Relaxed structures: BiSb3STe2Se3

In BiSb3STe2Se3, every Bi atom was replaced by Ga, As or In. Each began in the structure of BiSb3STe2Se3, and the atoms and the lattice relaxed within its symmetry.

InSb3STe2Se3 (Cm), held on the lattice of BiSb3STe2Se3, relaxed in PBE+D3(BJ):
{"group": "Cm", "cell": {"a": 14.526, "b": 4.05, "c": 9.709, "beta": 94.83}, "sites": [["In", "2a", 0.2465, 0.5, 0.8231], ["S", "2a", 0.3295, 0.5, 0.3274], ["Sb", "2a", 0.0254, 0, 0.7885], ["Sb", "2a", 0.232, 0, 0.1887], ["Sb", "2a", 0.4773, 0.5, 0.2113], ["Se", "2a", 0.1273, 0.5, 0.0148], ["Se", "2a", 0.1803, 0, 0.6493], ["Se", "2a", 0.4411, 0, 0.6436], ["Te", "2a", 0.0755, 0.5, 0.3766], ["Te", "2a", 0.3652, 0, 0.9766]]}
